Relaxed structures: Mg2CdZnSe4

Biaxial strain was applied to Mg2CdZnSe4 in the (110) plane. Positive strain is tensile. Indices refer to the conventional cell of the ordered crystal (P-4m2). The atoms and the rest of the lattice relaxed, so that the only stress is the imposed one.

Mg2CdZnSe4 (P-4m2), -2% biaxial strain in the (110) plane, relaxed in r2SCAN:
{"group": "C222", "cell": {"a": 5.797, "b": 6.07, "c": 11.644}, "sites": [["Cd", "2a", 0, 0, 0], ["Mg", "4j", 0, 0.5, 0.261], ["Se", "4k", 0.25, 0.25, 0.3864], ["Se", "4k", 0.25, 0.25, 0.8636], ["Zn", "2d", 0, 0, 0.5]]}

Mg2CdZnSe4 (P-4m2), -2% biaxial strain in the (110) plane, relaxed in PBEsol:
{"group": "C222", "cell": {"a": 5.771, "b": 6.048, "c": 11.591}, "sites": [["Cd", "2a", 0, 0, 0], ["Mg", "4j", 0, 0.5, 0.2606], ["Se", "4k", 0.25, 0.25, 0.3872], ["Se", "4k", 0.25, 0.25, 0.865], ["Zn", "2d", 0, 0, 0.5]]}

Mg2CdZnSe4 (P-4m2), -1% biaxial strain in the (110) plane, relaxed in r2SCAN:
{"group": "C222", "cell": {"a": 5.856, "b": 5.993, "c": 11.763}, "sites": [["Cd", "2a", 0, 0, 0], ["Mg", "4j", 0, 0.5, 0.2609], ["Se", "4k", 0.25, 0.25, 0.3865], ["Se", "4k", 0.25, 0.25, 0.8638], ["Zn", "2d", 0, 0, 0.5]]}

Mg2CdZnSe4 (P-4m2), -1% biaxial strain in the (110) plane, relaxed in PBEsol:
{"group": "C222", "cell": {"a": 5.83, "b": 5.969, "c": 11.71}, "sites": [["Cd", "2a", 0, 0, 0], ["Mg", "4j", 0, 0.5, 0.2605], ["Se", "4k", 0.25, 0.25, 0.3872], ["Se", "4k", 0.25, 0.25, 0.8652], ["Zn", "2d", 0, 0, 0.5]]}

Mg2CdZnSe4 (P-4m2), +1% biaxial strain in the (110) plane, relaxed in r2SCAN:
{"group": "C222", "cell": {"a": 5.834, "b": 5.974, "c": 12.001}, "sites": [["Cd", "2a", 0, 0, 0], ["Mg", "4j", 0, 0.5, 0.2607], ["Se", "4k", 0.25, 0.25, 0.1358], ["Se", "4k", 0.25, 0.25, 0.6135], ["Zn", "2d", 0, 0, 0.5]]}

Mg2CdZnSe4 (P-4m2), +1% biaxial strain in the (110) plane, relaxed in PBEsol:
{"group": "C222", "cell": {"a": 5.806, "b": 5.948, "c": 11.946}, "sites": [["Cd", "2a", 0, 0, 0], ["Mg", "4j", 0, 0.5, 0.2603], ["Se", "4k", 0.25, 0.25, 0.1344], ["Se", "4k", 0.25, 0.25, 0.6128], ["Zn", "2d", 0, 0, 0.5]]}

Mg2CdZnSe4 (P-4m2), +2% biaxial strain in the (110) plane, relaxed in r2SCAN:
{"group": "C222", "cell": {"a": 5.75, "b": 6.033, "c": 12.119}, "sites": [["Cd", "2a", 0, 0, 0], ["Mg", "4j", 0, 0.5, 0.2606], ["Se", "4k", 0.25, 0.25, 0.1356], ["Se", "4k", 0.25, 0.25, 0.6135], ["Zn", "2d", 0, 0, 0.5]]}

Mg2CdZnSe4 (P-4m2), +2% biaxial strain in the (110) plane, relaxed in PBEsol:
{"group": "C222", "cell": {"a": 5.721, "b": 6.007, "c": 12.064}, "sites": [["Cd", "2a", 0, 0, 0], ["Mg", "4j", 0, 0.5, 0.2602], ["Se", "4k", 0.25, 0.25, 0.1342], ["Se", "4k", 0.25, 0.25, 0.6128], ["Zn", "2d", 0, 0, 0.5]]}

Mg2CdZnSe4 (P-4m2), +2% biaxial strain in the (110) plane, other dimensions held, relaxed in r2SCAN:
{"group": "C222", "cell": {"a": 5.915, "b": 6.033, "c": 12.119}, "sites": [["Cd", "2a", 0, 0, 0], ["Mg", "4j", 0, 0.5, 0.2606], ["Se", "4k", 0.25, 0.25, 0.1355], ["Se", "4k", 0.25, 0.25, 0.6135], ["Zn", "2d", 0, 0, 0.5]]}

Mg2CdZnSe4 (P-4m2), +2% biaxial strain in the (110) plane, other dimensions held, relaxed in PBEsol:
{"group": "C222", "cell": {"a": 5.889, "b": 6.007, "c": 12.064}, "sites": [["Cd", "2a", 0, 0, 0], ["Mg", "4j", 0, 0.5, 0.2602], ["Se", "4k", 0.25, 0.25, 0.134], ["Se", "4k", 0.25, 0.25, 0.6127], ["Zn", "2d", 0, 0, 0.5]]}
